Na3V3RhO8 (C2/m)

The starting structure is that of Li3CoNi3O8 (R-3m), with Ni replaced by V, Co replaced by Rh, and Li replaced by Na.

Method
VASP relaxed the atoms and the lattice in PBE+U, with PBE PAW potentials (O, Na_pv, V_pv, Rh_pv), a 520 eV cutoff, Gaussian smearing of 0.05 eV, U = 3.25 eV on V d and 5×5×5 k-points along the computed cell's own vectors. r2SCAN was run once at that geometry, with no U, from the same starting spins. The spins are collinear and spin–orbit coupling is left out, so no moment has an orbital part. An atom's moment is the part within a sphere round it, so the atoms' moments needn't add up to the cell's. In a test, such moments on V to Ni lay typically 0.2 to 0.4 μB from measured ordered moments. In a test, a search of spin orders like the one below ended with antiparallel spins for three in four known antiferromagnets, and with parallel ones for seven in eight ferromagnets.

Computing times, on virtual CPUs of a shared Intel Xeon server
Method | k-points | Work | Runs | Total CPU time
PBE+U (VASP) | 5×5×5 | 1 cell of 15 atoms, relaxed | 13 | 9.4 h
r2SCAN (VASP) | 5×5×5 | 1 cell of 15 atoms, fixed geometry | 1 | 93 min
A total includes any relaxation, mostly from another method's geometry, and further runs for band edges, spin states, other properties or references, whose cells and meshes can differ.

The PBE+U formation energy is against the pure elements, each relaxed by the same method but with no U on V. It includes the fitted corrections of Wang et al. (2021) that the Materials Project uses: −0.687 eV for each O and −1.700 eV for each V. In a test on known compounds, such values lay typically 0.05 eV per atom from measured enthalpies, and over 0.18 in one case of ten. It doesn't show whether the crystal is stable against other compounds.

Results
Net spin moment of the 15-atom cell: PBE+U gives 1.00 μB, r2SCAN gives 1.09 μB
Formation energy: PBE+U gives −2.148 eV/atom
Volume: PBE+U gives 11.57 Å³ per atom

In PBE+U the state given has antiparallel spins that don't cancel, and a gap at the computed k-points. Its spins started with sizes of 3 μB on V. The crystal was first relaxed from a start with parallel spins, and one other pattern of signs was then tried at that geometry. That lay 5 meV per atom of V below the first state, so it was relaxed in its turn and is the one given. The first had parallel spins, with a net moment of 5.00 μB for this cell. So small a difference leaves the true order open. The relaxation kept the symmetry of the atoms and their starting spins. Any distortions of under 0.02 Å were then averaged out. The crystal started in the space group R-3m and ended in C2/m. That change may belong to this one state at 0 K, and need not be seen in a sample.

Structure
The crystal is monoclinic, C2/m (No. 12), with a = 10.331 Å, b = 6.139 Å, c = 6.457 Å, β = 122.0°. These and the sites are of the conventional cell, and the computed one has 15 atoms.

Element | Site | Position | Spin moment in PBE+U (μB) | Spin moment in r2SCAN (μB)
O | 4i | 0.2377, 0, 0.1967 | −0.02 | −0.01
O | 8j | 0.4784, 0.2508, 0.1942 | −0.03 | −0.02
O | 4i | 0.7342, 0, 0.2007 | −0.01 | 0.00
Na | 4f | 1/4, 1/4, 1/2 | 0.00 | 0.00
Na | 2c | 0, 0, 1/2 | 0.00 | 0.00
V | 4e | 1/4, 1/4, 0 | 1.58 | 1.47
V | 2b | 0, 1/2, 0 | −1.84 | −1.72
Rh | 2a | 0, 0, 0 | −0.17 | −0.10